Relaxed structures: MgZnO2

A uniaxial stress strained MgZnO2 along [1-100]. Positive strain is tensile. The atoms and the rest of the lattice relaxed, so that the only stress is the imposed one.

MgZnO2 (P3m1), -0.5% uniaxial strain along [1-100], relaxed in PBE (VASP):
{"group": "Cm", "cell": {"a": 5.687, "b": 3.306, "c": 5.216, "beta": 90.01}, "sites": [["Mg", "2a", 0.4997, 0.5, 0.4944], ["O", "2a", 0.334, 0, 0.3865], ["O", "2a", 0.4993, 0.5, 0.8783], ["Zn", "2a", 0.3337, 0, 0.0014]]}

MgZnO2 (P3m1), -1% uniaxial strain along [1-100], relaxed in PBE (VASP):
{"group": "Cm", "cell": {"a": 5.659, "b": 3.313, "c": 5.224, "beta": 90.02}, "sites": [["Mg", "2a", 0.4993, 0.5, 0.4947], ["O", "2a", 0.3347, 0, 0.3862], ["O", "2a", 0.4985, 0.5, 0.8779], ["Zn", "2a", 0.3341, 0, 0.0018]]}

MgZnO2 (P3m1), -1.5% uniaxial strain along [1-100], relaxed in PBE (VASP):
{"group": "Cm", "cell": {"a": 5.63, "b": 3.32, "c": 5.231, "beta": 90.03}, "sites": [["Mg", "2a", 0.499, 0.5, 0.4951], ["O", "2a", 0.3355, 0, 0.3859], ["O", "2a", 0.4976, 0.5, 0.8776], ["Zn", "2a", 0.3345, 0, 0.0021]]}

MgZnO2 (P3m1), -1.5% uniaxial strain along [1-100], other dimensions held, relaxed in PBE (VASP):
{"group": "Cm", "cell": {"a": 5.63, "b": 3.3, "c": 5.208, "beta": 90.0}, "sites": [["Mg", "2a", 0.4993, 0.5, 0.5051], ["O", "2a", 0.3349, 0, 0.6138], ["O", "2a", 0.4983, 0.5, 0.1223], ["Zn", "2a", 0.3342, 0, 0.9981]]}
